Magnetic moments of GdZrPt6 (P63/mmc)

The starting structure is that of ZrPt3 (P63/mmc), with the Zr on one of its sites replaced by Gd.

VASP relaxed the atoms and the lattice in PBE+U, with PBE PAW potentials (Zr_sv, Gd, Pt), a 520 eV cutoff, Gaussian smearing of 0.1 eV, U = 6 eV on Gd f and 5×5×3 k-points along the computed cell's own vectors. The spins are collinear and spin–orbit coupling is left out, so no moment has an orbital part. An atom's moment is the part within a sphere round it, so the atoms' moments needn't add up to the cell's. In a test, a search of spin orders like the one below ended with antiparallel spins for three in four known antiferromagnets, and with parallel ones for seven in eight ferromagnets.

Computing times, on virtual CPUs of a shared Intel Xeon server
Method | k-points | Work | Runs | Total CPU time
PBE+U (VASP) | 5×5×3 | 1 cell of 16 atoms, relaxed | 3 | 2.5 h
A total includes any relaxation, mostly from another method's geometry, and further runs for band edges, spin states, other properties or references, whose cells and meshes can differ.

The PBE+U formation energy is against the pure elements, each relaxed by the same method, and has no fitted corrections. In a test on known compounds, such values lay typically 0.05 eV per atom from measured enthalpies, and over 0.18 in one case of ten. It doesn't show whether the crystal is stable against other compounds.

The crystal is hexagonal, P63/mmc (No. 194), with a = 5.795 Å, c = 9.493 Å. These and the sites are of the conventional cell, and the computed one has 16 atoms.

Element | Site | Position | Spin moment in PBE+U (μB)
Zr | 2c | 1/3, 2/3, 1/4 | 0.00
Gd | 2a | 0, 0, 0 | 6.87
Pt | 6g | 0, 1/2, 0 | −0.01
Pt | 6h | 0.3505, 0.1753, 1/4 | −0.02

Net spin moment of the 16-atom cell: PBE+U gives 14.05 μB
Formation energy: PBE+U gives −0.959 eV/atom
Volume: PBE+U gives 17.25 Å³ per atom

In PBE+U the state given has parallel spins, and no gap or one of under 0.1 eV. Its spins started with sizes of 7 μB on Gd. The crystal was first relaxed from a start with parallel spins, and one other pattern of signs was then tried at that geometry. The first state is the one given. The other had antiparallel spins that cancel, and lay within 1 meV per atom of Gd of it, above or below. So small a difference leaves the true order open. The relaxation kept the symmetry of the atoms and their starting spins. Any distortions of under 0.02 Å were then averaged out.